Orthorhombic Ta3Hf3Sb2 from first principles

Ta3Hf3Sb2 was derived from Ta3Nb3Sb2 (Pmm2; itself made from Nb3Sb by substitution) by replacing Nb by Mn, then replacing Mn by Hf.

How was it computed?
The geometry is from PBE (420 eV cutoff) under symmetry constraints. Values from the machine-learned potential SevenNet-l3i5 follow a separate relaxation.

Computing times, on virtual CPUs of a shared Intel Xeon (Granite Rapids) server
Method | k-points | One run
PBE | 7×7×7 | 1.7 min on 2 CPUs
r2SCAN | 7×7×7 | 4.1 min on 1 CPU
SevenNet-l3i5 | n/a | under 1 s on 1 CPU
One run is the wall time to compute the 8-atom cell from scratch, at fixed geometry with those k-points, plus any analysis of its bands, orbitals and charges, which differs between methods.

The density of states is a broadened average over interpolated bands, and can be 20% or more from the value at the Fermi level itself.

Where are the atoms?
The crystal is orthorhombic (Pmm2). Its primitive cell in fractional coordinates:
a, b, c = 5.435, 5.424, 5.43 Å; α, β, γ = 90°, 90°, 90°
Hf 0.2508 0 0.5042
Hf 0.7492 0 0.5042
Hf 0 0.5 0.2493
Sb 0 0 0.0019
Sb 0.5 0.5 0.4983
Ta 0 0.5 0.7507
Ta 0.5 0.2492 0.9957
Ta 0.5 0.7508 0.9957

What does the calculation predict?
Formation energy (eV/atom): PBE gives −0.113, SevenNet-l3i5 gives −0.186
Volume per atom (Å³): PBE gives 20.01, SevenNet-l3i5 gives 20.19
Bulk modulus (GPa): SevenNet-l3i5 gives 150
Density of states within 0.4 eV of E_F (states/eV per atom): PBE gives 1.01

It has no band gap in PBE, and the states at the Fermi level are mainly Ta d and Hf d.

What is known of its stability?
At 0 K, SevenNet-l3i5 finds no imaginary vibration in a supercell of 64 atoms.